Computed properties of ScRuNiGa (F-43m)

This crystal was built from HfRuCoAl (F-43m) by replacing Co by Ni, then replacing Hf by Sc, then replacing Al by Ga.

How was it computed?
r2SCAN: meta-GGA DFT (our DFT code), gave the structure
HSE06: hybrid DFT (our DFT code), relaxed for itself
PBEsol: plane-wave DFT (our DFT code), relaxed for itself

Computing times, on virtual CPUs of a shared AMD EPYC server
Method | k-points | One run
r2SCAN (our DFT code) | 11×11×11 | 28 s on 1 CPU
r2SCAN (VASP) | 11×11×11 | not given
PBEsol (our DFT code) | 11×11×11 | 32 s on 1 CPU
r2SCAN+rVV10 (VASP) | 11×11×11 | not given
HSE06 (our DFT code) | 9×9×9 | 81 s on 4 CPUs
RPA@r2SCAN (VASP) | n/a | not given
One run is the wall time to compute the 4-atom cell from scratch, at fixed geometry with those k-points, plus any analysis of its bands, orbitals and charges, which differs between methods. The RPA's time for a cell covers about twenty starts of its program, on the primitive cell and several k-meshes, which count as one run.

The properties listed below are for a state with no moment on Ni. HSE06 tends to make a metal's bands too wide and its moments too large, so a GGA is often nearer to measurement. The density of states is a broadened average over interpolated bands, and can be 20% or more from the value at the Fermi level itself.

Where are the atoms?
data_ScRuNiGa
_symmetry_space_group_name_H-M 'F-43m'
_symmetry_Int_Tables_number 216
_cell_length_a 6.087
_cell_length_b 6.087
_cell_length_c 6.087
_cell_angle_alpha 90
_cell_angle_beta 90
_cell_angle_gamma 90
loop_
_atom_site_label
_atom_site_fract_x
_atom_site_fract_y
_atom_site_fract_z
Ga1 0 0 0.5
Ni1 0.25 0.25 0.25
Ru1 0.25 0.25 0.75
Sc1 0 0 0

What does the calculation predict?
Property | r2SCAN | HSE06 | PBEsol
Formation energy (eV/atom) | −0.573 | −0.678 | −0.544
Volume per atom (Å³) | 14.09 | 14.10 | 13.87
Bulk modulus (GPa) | n/a | 167 | 170
Density of states at E_F (states/eV per atom) | 0.25 | 0.17 | 0.27
Shear modulus (GPa) | n/a | 88 | 73
Debye temperature from elasticity (K) | n/a | 453 | 414

It has no band gap in r2SCAN. It has none in HSE06 either.

What is known of its stability?
At 0 K, r2SCAN finds no imaginary vibration at the zone centre. The RPA's numerical error is about 5 meV per atom in a crystal with a clear gap and 15 in one without, or at times three times that, so it doesn't resolve smaller differences. Its formation energies count from magnetic elements whose own energies can be 0.1 to 0.2 eV per atom off. In RPA@r2SCAN (VASP), at the r2SCAN geometry, this crystal's formation energy from the elements is −0.561 eV/atom.